Crystal record: Cu3AlS4 (I-42m)

The starting structure is a calculated one from the Alexandria database (agm006048676).

We optimised the atoms and lattice with plane-wave r2SCAN in our DFT code, keeping the symmetry. For comparison we relaxed it with the hybrid HSE06 (our DFT code) and PBEsol (our DFT code).

Computing times, on virtual CPUs of a shared AMD EPYC server
Method | k-points | One run
r2SCAN (our DFT code) | 9×9×9 | 96 s on 1 CPU
PBEsol (our DFT code) | 9×9×9 | 50 s on 1 CPU
MS-B86bl (VASP) | 9×9×9 | not given
r2SCAN+D3(BJ)-ATM+SOC (our DFT code) | 9×9×9 | 92 s on 2 CPUs
HSE06 (our DFT code) | 7×7×7 | 82 s on 6 CPUs
PBEsol+DMFT (w2dynamics) | 8×8×8 | not given
One run is the wall time to compute the 8-atom cell from scratch, at fixed geometry with those k-points, plus any analysis of its bands, orbitals and charges, which differs between methods. DMFT's k-points and times are for primitive cells, which can have fewer atoms, and one run covers its bands and all the iterations of its loop.

The formation energy's elemental references include the S8 molecule. The resistivity is only the part that phonons cause in a perfect, ordered crystal, by the Boltzmann equation with harmonic phonons and no thermal expansion. In tests, half of 74 compounds measured 1.1 to 2 times r2SCAN's value, or 1.2 to 2.1 times PBEsol's, in part from their defects. A quarter measured more, carbides often several times as much, and a few about a third less than was computed. The mean over directions is the inverse of the mean conductivity, and is near a polycrystal's value. HSE06 tends to make a metal's bands too wide and its moments too large, so a GGA is often nearer to measurement.

The crystal is tetragonal (I-42m). Its primitive cell in extended XYZ format, in Å:
8
Lattice="-2.6037 2.6037 5.2801 2.6037 -2.6037 5.2801 2.6037 2.6037 -5.2801" pbc="T T T"
Al 0 0 5.28
S 1.302 -1.302 3.961
S 1.301 1.301 1.319
S -1.302 1.302 3.961
S 1.302 1.302 6.599
Cu 0 0 0
Cu 2.604 0 2.64
Cu 0 2.604 2.64

Method | Formation energy (eV/atom) | Volume per atom (Å³) | Resistivity from phonons at 300 K (mean over directions), in μΩ cm | Bulk modulus (GPa)
r2SCAN | −0.649 | 17.90 | 38.9 | n/a
HSE06 | −0.524 | 18.15 | n/a | n/a
PBEsol | −0.541 | 17.51 | 34.4 | 93

It has no band gap in r2SCAN, and the states at the Fermi level are mainly S p and Cu d. It has none in HSE06 either. Dynamical mean-field theory (PBEsol+DMFT in w2dynamics; U = 9.4 eV and J = 0.98 eV on Cu d; a static U of 3 eV on S p) describes the paramagnet at 600 K. Such results depend on U and J, and some true Mott insulators stay metals. The paramagnet is a Fermi liquid. It has a mass enhancement of 1.0 and no large unscreened d moment.

At 0 K, r2SCAN finds no imaginary vibration in a supercell of 64 atoms.